Relaxed structures: MoRuGe

Films of MoRuGe with (11-20) faces were cut to different thicknesses. Each has the bulk's composition, and bare surfaces. Indices refer to the conventional cell of the ordered crystal (P-6m2). The in-plane lattice was held at the bulk's, and all atoms relaxed.

The (11-20) surface of MoRuGe (P-6m2), 4.2 Å film, relaxed in r2SCAN:
6
Lattice="2.8047 0 0 0 7.3265 0 0 0 15.1053" pbc="T T F"
Ge 1.402 5.954 6.212
Ru 1.402 1.366 6.559
Mo 0 3.669 6.838
Mo 0 0.006 8.267
Ru 1.402 5.029 8.546
Ge 1.402 2.291 8.893

The (11-20) surface of MoRuGe (P-6m2), 4.2 Å film, relaxed in PBEsol:
6
Lattice="2.7897 0 0 0 7.2946 0 0 0 15.1053" pbc="T T F"
Ge 1.395 5.946 6.208
Ru 1.395 1.358 6.571
Mo 0 3.638 6.833
Mo 0 7.285 8.272
Ru 1.395 5.005 8.535
Ge 1.395 2.299 8.897

The (11-20) surface of MoRuGe (P-6m2), 6.3 Å film, relaxed in r2SCAN:
9
Lattice="2.8047 0 0 0 7.3265 0 0 0 17.2106" pbc="T T F"
Ge 1.402 5.947 6.194
Ru 1.402 1.172 6.629
Mo 0 3.684 6.727
Mo 0 0.057 8.605
Ge 1.402 2.524 8.605
Ru 1.402 5.121 8.605
Mo 0 3.684 10.484
Ru 1.402 1.172 10.582
Ge 1.402 5.947 11.017

The (11-20) surface of MoRuGe (P-6m2), 6.3 Å film, relaxed in PBEsol:
9
Lattice="2.7897 0 0 0 7.2946 0 0 0 17.2106" pbc="T T F"
Ge 1.395 5.928 6.21
Ru 1.395 1.171 6.633
Mo 0 3.656 6.711
Mo 0 0.046 8.605
Ge 1.395 2.528 8.605
Ru 1.395 5.094 8.605
Mo 0 3.656 10.5
Ru 1.395 1.171 10.577
Ge 1.395 5.928 11

The (11-20) surface of MoRuGe (P-6m2), 8.4 Å film, relaxed in r2SCAN:
12
Lattice="2.8047 0 0 0 7.3265 0 0 0 19.3159" pbc="T T F"
Ge 1.402 5.936 6.252
Ru 1.402 1.153 6.588
Mo 0 3.642 6.695
Mo 0 0.054 8.552
Ge 1.402 2.524 8.587
Ru 1.402 5.007 8.647
Ru 1.402 1.344 10.668
Ge 1.402 6.187 10.729
Mo 0 3.717 10.764
Mo 0 7.306 12.621
Ru 1.402 4.816 12.728
Ge 1.402 2.273 13.064

The (11-20) surface of MoRuGe (P-6m2), 8.4 Å film, relaxed in PBEsol:
12
Lattice="2.7897 0 0 0 7.2946 0 0 0 19.3159" pbc="T T F"
Ge 1.395 5.92 6.271
Ru 1.395 1.162 6.597
Mo 0 3.613 6.7
Mo 0 0.049 8.555
Ge 1.395 2.512 8.599
Ru 1.395 4.98 8.646
Ru 1.395 1.332 10.669
Ge 1.395 6.159 10.717
Mo 0 3.697 10.761
Mo 0 7.261 12.616
Ru 1.395 4.81 12.719
Ge 1.395 2.273 13.045

The (11-20) surface of MoRuGe (P-6m2), 10.5 Å film, relaxed in r2SCAN:
15
Lattice="2.8047 0 0 0 7.3265 0 0 0 21.4213" pbc="T T F"
Ge 1.402 5.932 6.23
Ru 1.402 1.156 6.589
Mo 0 3.622 6.696
Mo 0 0.026 8.542
Ge 1.402 2.484 8.62
Ru 1.402 4.983 8.617
Ru 1.402 1.277 10.711
Mo 0 3.748 10.711
Ge 1.402 6.192 10.711
Ge 1.402 2.484 12.802
Ru 1.402 4.983 12.805
Mo 0 0.026 12.879
Mo 0 3.622 14.725
Ru 1.402 1.156 14.832
Ge 1.402 5.932 15.191

The (11-20) surface of MoRuGe (P-6m2), 10.5 Å film, relaxed in PBEsol:
15
Lattice="2.7897 0 0 0 7.2946 0 0 0 21.4213" pbc="T T F"
Ge 1.395 5.915 6.251
Ru 1.395 1.162 6.604
Mo 0 3.594 6.705
Mo 0 0.023 8.552
Ge 1.395 2.478 8.635
Ru 1.395 4.961 8.618
Ru 1.395 1.263 10.711
Mo 0 3.729 10.711
Ge 1.395 6.155 10.711
Ge 1.395 2.478 12.786
Ru 1.395 4.961 12.803
Mo 0 0.023 12.869
Mo 0 3.594 14.716
Ru 1.395 1.162 14.817
Ge 1.395 5.915 15.17
